Relaxed structures: ZnTe

The amount of Cl in strained ZnTe was varied, by putting it in place of one Te atom in cells of 32, 16 and 8 atoms. In each cell the atoms and the lattice normal to the strained plane relaxed.

Cl substituting for Te in ZnTe (I-4m2), under +1.2% of biaxial strain in the (001) plane, 6.25% Cl, relaxed in PBE (GPAW):
32
Lattice="0.0003 -8.8451 6.0636 -8.8451 0.0003 6.0636 -0.0003 -8.8457 -6.0645" pbc="T T T"
Zn -0.001 -4.463 -3.052
Zn 0 -8.845 -3.03
Te 0 -15.481 -1.504
Te 0.001 -11.058 -1.524
Te 0 -6.633 -1.503
Zn -2.217 -15.461 -0.003
Zn -6.594 -11.056 0.004
Zn -2.212 -11.057 -0.018
Zn -2.217 -6.653 -0.001
Te -2.216 -13.246 1.525
Te -2.215 -8.868 1.526
Te -6.656 -8.841 1.491
Te -2.189 -4.427 1.49
Zn -4.404 -17.685 3.017
Zn -4.442 -13.274 3.018
Zn -4.441 -8.839 3.018
Zn 0 -8.809 3.014
Zn -4.404 -4.429 3.018
Zn 0 -4.424 3.034
Te -4.422 -15.48 4.54
Te -4.421 -11.057 4.519
Cl -0.006 -11.051 4.54
Te -4.422 -6.634 4.54
Te -4.423 -2.211 4.52
Zn -6.632 -11.056 6.046
Zn -6.627 -15.46 6.061
Zn -2.248 -11.056 6.066
Zn -6.628 -6.653 6.062
Te -6.63 -13.246 7.589
Te -6.63 -8.868 7.59
Te -2.188 -8.841 7.554
Te -6.656 -4.427 7.554

Cl substituting for Te in ZnTe (I-4m2), under +1.2% of biaxial strain in the (001) plane, 12.5% Cl, relaxed in PBE (GPAW):
16
Lattice="-4.4225 -4.4225 -6.0531 4.4228 4.4228 -6.0536 4.4225 -4.4228 6.0533" pbc="T T T"
Te -0.011 -2.208 -7.554
Zn 2.196 -2.208 -6.038
Te -2.223 -4.419 -4.527
Te 2.2 -4.419 -4.527
Te 2.199 0.004 -4.527
Zn -0.012 -4.426 -3.007
Zn 4.411 -4.424 -3.016
Zn 4.411 0.008 -3.017
Te -0.012 -6.631 -1.488
Cl -0.013 -2.207 -1.501
Te 4.411 -2.208 -1.513
Zn 2.204 -6.631 0.015
Zn 2.206 -2.207 0.006
Zn 6.615 -2.208 0.006
Te 2.2 -4.419 1.526
Zn 4.411 -4.412 3.046

Cl substituting for Te in ZnTe (I-4m2), under +1.2% of biaxial strain in the (001) plane, 25% Cl, spin-polarized, relaxed in PBE (GPAW) (doubtful):
{"group": "I-42m", "cell": {"a": 6.255, "c": 12.118}, "sites": [["Cl", "2b", 0, 0, 0.5], ["Te", "2a", 0, 0, 0], ["Te", "4d", 0, 0.5, 0.25], ["Zn", "8i", 0.2496, 0.2496, 0.6241]]}
